Relaxed structures: YInAlGaO6

In YInAlGaO6, one In atom in 4 was replaced by Mg, Zn or Sn. All runs used one cell of 40 atoms, in which the atoms and the lattice relaxed.

Mg substituting for In in YInAlGaO6 (R3), 1 in 4, spin-polarized, relaxed in PBEsol:
{"group": "R3", "cell": {"a": 10.518, "c": 13.265}, "sites": [["Al", "3a", 0, 0, 0.3494], ["Al", "9b", 0.1659, 0.3361, 0.6857], ["Ga", "3a", 0, 0, 0.8518], ["Ga", "9b", 0.0058, 0.5026, 0.8519], ["In", "9b", 0.0009, 0.5003, 0.1292], ["Mg", "3a", 0, 0, 0.1385], ["O", "9b", 0.0004, 0.6961, 0.0895], ["O", "9b", 0.0029, 0.1936, 0.0901], ["O", "9b", 0.0084, 0.3001, 0.5921], ["O", "9b", 0.0091, 0.799, 0.5911], ["O", "9b", 0.0281, 0.1647, 0.7554], ["O", "9b", 0.0306, 0.8751, 0.2594], ["O", "9b", 0.1677, 0.0303, 0.4237], ["O", "9b", 0.1772, 0.1325, 0.9236], ["Y", "3a", 0, 0, 0.618], ["Y", "9b", 0.0017, 0.5017, 0.6224]]}

Zn substituting for In in YInAlGaO6 (R3), 1 in 4, spin-polarized, relaxed in PBEsol:
{"group": "R3", "cell": {"a": 10.512, "c": 13.259}, "sites": [["Al", "3a", 0, 0, 0.3496], ["Al", "9b", 0.1681, 0.8316, 0.6852], ["Ga", "3a", 0, 0, 0.8536], ["Ga", "9b", 0.0042, 0.5018, 0.8515], ["In", "9b", 0.0001, 0.5003, 0.1294], ["O", "9b", 0.0016, 0.1909, 0.0908], ["O", "9b", 0.0025, 0.697, 0.0894], ["O", "9b", 0.008, 0.7986, 0.592], ["O", "9b", 0.0094, 0.3002, 0.5922], ["O", "9b", 0.0299, 0.1664, 0.7566], ["O", "9b", 0.0324, 0.8764, 0.2596], ["O", "9b", 0.1688, 0.0301, 0.4229], ["O", "9b", 0.1776, 0.1339, 0.9235], ["Y", "3a", 0, 0, 0.6205], ["Y", "9b", 0.0013, 0.5004, 0.6203], ["Zn", "3a", 0, 0, 0.1359]]}

Sn substituting for In in YInAlGaO6 (R3), 1 in 4, spin-polarized, relaxed in PBEsol:
{"group": "R3", "cell": {"a": 10.58, "c": 13.255}, "sites": [["Al", "3a", 0, 0, 0.3506], ["Al", "9b", 0.002, 0.5018, 0.3513], ["Ga", "3a", 0, 0, 0.8554], ["Ga", "9b", 0.1676, 0.832, 0.1861], ["In", "9b", 0.1658, 0.3337, 0.4628], ["O", "9b", 0.0003, 0.2051, 0.0922], ["O", "9b", 0.0033, 0.6966, 0.0892], ["O", "9b", 0.0092, 0.8012, 0.5921], ["O", "9b", 0.0096, 0.2982, 0.5926], ["O", "9b", 0.0295, 0.164, 0.7583], ["O", "9b", 0.0309, 0.8759, 0.2552], ["O", "9b", 0.1671, 0.0291, 0.4215], ["O", "9b", 0.1773, 0.1344, 0.9265], ["Sn", "3a", 0, 0, 0.1275], ["Y", "3a", 0, 0, 0.6227], ["Y", "9b", 0.0005, 0.4982, 0.6201]]}
